Sr2ZnAsSb (P21/m)

Sr2ZnAsSb was built from Ba2ZnAsSb (P21/m) by replacing Ba by Sr.

We optimised the atoms and lattice with plane-wave HSE06 in our DFT code, keeping the symmetry. For comparison we relaxed it with r2SCAN (our DFT code) and the machine-learned potential MACE-MPA-0.

Computing times, on virtual CPUs of a shared AMD EPYC server
Method | k-points | One run
HSE06 (our DFT code) | 3×5×3 | 65 s on 2 CPUs
r2SCAN (our DFT code) | 3×5×3 | 57 s on 1 CPU
mBJ (VASP) | 3×5×3 | not given
HLE17 (VASP) | 3×5×3 | not given
DD-PBE0 (VASP) | 2×3×2 | not given
G0W0@r2SCAN (VASP) | 2×3×2 | not given
evGW@r2SCAN (VASP) | 2×3×1 | not given
MACE-MPA-0 | n/a | under 1 s on 1 CPU
One run is the wall time to compute the 10-atom cell from scratch, at fixed geometry with those k-points, plus any analysis of its bands, orbitals and charges, which differs between methods. One run of DD-PBE0 (VASP) leaves out the run for its permittivity.

Spin-orbit coupling is left out of the properties listed below, though the crystal holds Sb.

The crystal is monoclinic (P21/m). Its primitive cell in fractional coordinates:
a, b, c = 7.766, 4.473, 9.493 Å; α, β, γ = 90°, 107.03°, 90°
Zn 0.5046 0.75 0.7351
Zn 0.4954 0.25 0.2649
As 0.8227 0.75 0.8222
As 0.1773 0.25 0.1778
Sb 0.6962 0.75 0.3021
Sb 0.3038 0.25 0.6979
Sr 0.1828 0.75 0.3974
Sr 0.8172 0.25 0.6026
Sr 0.2235 0.75 0.9671
Sr 0.7765 0.25 0.0329

Zn has 1 As at 2.36 and 2 Sb at 2.69 Å.

At 0 K, HSE06 finds no imaginary vibration at the zone centre.

Property | HSE06 | r2SCAN | MACE-MPA-0
Band gap (eV) | 1.01 | 0.69 | n/a
Formation energy (eV/atom) | −0.994 | −1.057 | −0.876
Volume per atom (Å³) | 31.53 | 31.25 | 31.72
Bulk modulus (GPa) | n/a | n/a | 30
Harmonic-mean electron mass (m_e) | n/a | 0.518 | n/a
Harmonic-mean hole mass (m_e) | n/a | 0.20 | n/a

In HSE06 the gap is indirect. evGW@r2SCAN tends to overestimate gaps. The self-consistent evGW@r2SCAN in the program VASP gives a band gap of 1.09 eV. LDA in the program VASP disagrees on the band gap, giving 0.17 eV. PBEsol in our DFT code disagrees on the band gap, giving 0.27 eV.